Relaxed structures: Ni2Ge

In Ni2Ge, one Ge atom in 12 was replaced by Mn or Fe. All runs used one cell of 36 atoms, in which the atoms and the lattice relaxed.

Mn substituting for Ge in Ni2Ge (P63/mmc), 1 in 12, spin-polarized, relaxed in r2SCAN:
{"group": "P-62m", "cell": {"a": 6.907, "c": 10.047}, "sites": [["Ge", "1b", 0, 0, 0.5], ["Ge", "2c", "1/3", "2/3", 0], ["Ge", "2d", "1/3", "2/3", 0.5], ["Ge", "6i", 0, 0.3304, 0.2452], ["Mn", "1a", 0, 0, 0], ["Ni", "2e", 0, 0, 0.2597], ["Ni", "3f", 0, 0.3423, 0], ["Ni", "3g", 0, 0.3327, 0.5], ["Ni", "4h", "1/3", "2/3", 0.2516], ["Ni", "6i", 0, 0.664, 0.3756], ["Ni", "6i", 0, 0.6682, 0.1257]]}

Mn substituting for Ge in Ni2Ge (P63/mmc), 1 in 12, spin-polarized, relaxed in PBEsol:
{"group": "P-62m", "cell": {"a": 6.889, "c": 9.997}, "sites": [["Ge", "1a", 0, 0, 0], ["Ge", "2c", "1/3", "2/3", 0], ["Ge", "2d", "1/3", "2/3", 0.5], ["Ge", "6i", 0, 0.6689, 0.254], ["Mn", "1b", 0, 0, 0.5], ["Ni", "2e", 0, 0, 0.2434], ["Ni", "3f", 0, 0.6672, 0], ["Ni", "3g", 0, 0.6609, 0.5], ["Ni", "4h", "1/3", "2/3", 0.2488], ["Ni", "6i", 0, 0.331, 0.3751], ["Ni", "6i", 0, 0.3352, 0.1247]]}

Fe substituting for Ge in Ni2Ge (P63/mmc), 1 in 12, spin-polarized, relaxed in r2SCAN:
{"group": "P-62m", "cell": {"a": 6.898, "c": 10.033}, "sites": [["Fe", "1b", 0, 0, 0.5], ["Ge", "1a", 0, 0, 0], ["Ge", "2c", "1/3", "2/3", 0], ["Ge", "2d", "1/3", "2/3", 0.5], ["Ge", "6i", 0, 0.6687, 0.2532], ["Ni", "2e", 0, 0, 0.246], ["Ni", "3f", 0, 0.6671, 0], ["Ni", "3g", 0, 0.6633, 0.5], ["Ni", "4h", "1/3", "2/3", 0.2495], ["Ni", "6i", 0, 0.3305, 0.3757], ["Ni", "6i", 0, 0.3347, 0.1251]]}

Fe substituting for Ge in Ni2Ge (P63/mmc), 1 in 12, spin-polarized, relaxed in PBEsol:
{"group": "P-62m", "cell": {"a": 6.883, "c": 9.987}, "sites": [["Fe", "1b", 0, 0, 0.5], ["Ge", "1a", 0, 0, 0], ["Ge", "2c", "1/3", "2/3", 0], ["Ge", "2d", "1/3", "2/3", 0.5], ["Ge", "6i", 0, 0.6683, 0.253], ["Ni", "2e", 0, 0, 0.2471], ["Ni", "3f", 0, 0.667, 0], ["Ni", "3g", 0, 0.664, 0.5], ["Ni", "4h", "1/3", "2/3", 0.2495], ["Ni", "6i", 0, 0.3297, 0.376], ["Ni", "6i", 0, 0.3344, 0.1251]]}
